Relaxed structures: TaNbO4

Hydrostatic pressure was applied to TaNbO4. The atoms and the lattice relaxed at each pressure.

TaNbO4 (Cmmm), at 3 GPa, relaxed in PBEsol (VASP):
{"group": "Cmmm", "cell": {"a": 6.947, "b": 6.956, "c": 2.867}, "sites": [["Nb", "2a", 0, 0, 0], ["O", "4g", 0.2097, 0.5, 0], ["O", "4j", 0, 0.2139, 0.5], ["Ta", "2c", 0, 0.5, 0.5]]}

TaNbO4 (Cmmm), at 6 GPa, relaxed in PBEsol (VASP):
{"group": "Cmmm", "cell": {"a": 6.924, "b": 6.933, "c": 2.855}, "sites": [["Nb", "2a", 0, 0, 0], ["O", "4g", 0.2102, 0.5, 0], ["O", "4j", 0, 0.214, 0.5], ["Ta", "2c", 0, 0.5, 0.5]]}

TaNbO4 (Cmmm), at 9 GPa, relaxed in PBEsol (VASP):
{"group": "Cmmm", "cell": {"a": 6.902, "b": 6.912, "c": 2.844}, "sites": [["Nb", "2a", 0, 0, 0], ["O", "4g", 0.2106, 0.5, 0], ["O", "4j", 0, 0.2142, 0.5], ["Ta", "2c", 0, 0.5, 0.5]]}

TaNbO4 (Cmmm), at 12 GPa, relaxed in PBEsol (VASP):
{"group": "Cmmm", "cell": {"a": 6.882, "b": 6.892, "c": 2.833}, "sites": [["Nb", "2a", 0, 0, 0], ["O", "4g", 0.211, 0.5, 0], ["O", "4j", 0, 0.2143, 0.5], ["Ta", "2c", 0, 0.5, 0.5]]}
